Hf3WGe3Si5 (P2)

Hf3WGe3Si5 was derived from Ti3WGe3Si5 (P2; itself made from TiSi2 by substitution) by replacing Ti by Hf.

r2SCAN: meta-GGA DFT (VASP), gave the structure
PET-OMAD-S: machine-learned potential, relaxed for itself

Computing times, on virtual CPUs of a shared server
Method | k-points | One run
r2SCAN (VASP) | 8×4×8 | not given
r2SCAN (GPAW) | 8×4×8 | 4.9 min on 8 CPUs
r2SCAN+rVV10 (VASP) | 8×4×8 | not given
PET-OMAD-S | n/a | under 1 s on 1 CPU
One run is the wall time to compute the 12-atom cell from scratch, at fixed geometry with those k-points, plus any analysis of its bands, orbitals and charges, which differs between methods.

The density of states is a broadened average over interpolated bands, and can be 20% or more from the value at the Fermi level itself.

data_Hf3WGe3Si5
_symmetry_space_group_name_H-M 'P2'
_symmetry_Int_Tables_number 3
_cell_length_a 4.99
_cell_length_b 8.613
_cell_length_c 5.076
_cell_angle_alpha 90
_cell_angle_beta 119.35
_cell_angle_gamma 90
loop_
_atom_site_label
_atom_site_fract_x
_atom_site_fract_y
_atom_site_fract_z
Si1 0 0.8456 0
Si2 0.5 0.401 0.5
Si3 0.5 0.3525 0
Si4 0.5 0.6517 0
Si5 0 0.9092 0.5
Hf1 0 0.4982 0
Hf2 0.5 0.7506 0.5
Hf3 0.5 0.9975 0
Ge1 0 0.1563 0
Ge2 0.5 0.0929 0.5
Ge3 0 0.5906 0.5
W1 0 0.2539 0.5

Method | Formation energy (eV/atom) | Volume per atom (Å³) | Bulk modulus (GPa) | Density of states within 0.4 eV of E_F (states/eV per atom)
r2SCAN | −0.324 | 15.85 | n/a | 0.26
PET-OMAD-S | −0.463 | 15.66 | 145 | n/a

It has no band gap in r2SCAN, and the states at the Fermi level are mainly Hf d and W d.

At 0 K, PET-OMAD-S finds no imaginary vibration in a supercell of 48 atoms.